Mg6CdZnS8 (P4/mmm)

The starting structure is that of Mg3ZnO4 (Pm-3m), with O replaced by S and half of the Zn replaced by Cd in one ordered arrangement.

r2SCAN: meta-GGA DFT (our DFT code), gave the structure
HSE06: hybrid DFT (our DFT code), relaxed for itself
PBEsol: plane-wave DFT (our DFT code), relaxed for itself

Computing times, on virtual CPUs of a shared AMD EPYC server
Method | k-points | One run
r2SCAN (our DFT code) | 7×7×3 | 70 s on 1 CPU
r2SCAN (VASP) | 7×7×3 | not given
PBEsol (our DFT code) | 7×7×3 | 53 s on 1 CPU
r2SCAN+D4 (our DFT code) | 7×7×3 | 46 s on 1 CPU
TASK (VASP) | 7×7×3 | not given
DD-r2SCANH (our DFT code) | 4×4×2 | 1.9 min on 2 CPUs
HSE06 (our DFT code) | 7×7×3 | 54 s on 8 CPUs
One run is the wall time to compute the 16-atom cell from scratch, at fixed geometry with those k-points, plus any analysis of its bands, orbitals and charges, which differs between methods. One run of DD-r2SCANH (our DFT code) leaves out the run for its permittivity.

The formation energy's elemental references include the S8 molecule.

{"space_group": "P4/mmm (No. 123)", "abc_angstrom": [5.235, 5.235, 10.423], "angles": [90, 90, 90], "sites": [["Mg", "1c", 0.5, 0.5, 0], ["Mg", "4i", 0, 0.5, 0.2461], ["Mg", "1d", 0.5, 0.5, 0.5], ["S", "2g", 0, 0, 0.2378], ["S", "2h", 0.5, 0.5, 0.251], ["S", "2f", 0, 0.5, 0], ["S", "2e", 0, 0.5, 0.5], ["Zn", "1a", 0, 0, 0], ["Cd", "1b", 0, 0, 0.5]]}

Mg has 6 S at 2.56 to 2.65 Å; Zn has 6 S at 2.48 to 2.62 Å; Cd has 6 S at 2.62 to 2.73 Å.

Property | r2SCAN | HSE06 | PBEsol
Band gap (eV) | 0.76 | 1.25 | 0.14
Formation energy (eV/atom) | −1.438 | −1.347 | −1.253
Volume per atom (Å³) | 17.85 | 17.80 | 17.55
Harmonic-mean electron mass (m_e) | 0.203 | 0.207 | n/a
Harmonic-mean hole mass (m_e) | 0.45 | 0.40 | n/a

In r2SCAN the gap is indirect; the valence edge is mainly S p; the conduction edge is mainly Cd s and Zn s. The hybrid DD-r2SCANH in our DFT code disagrees on the band gap, giving 1.80 eV.

At 0 K, PBEsol finds it unstable, with imaginary vibration at the zone centre (down to 25i cm⁻¹).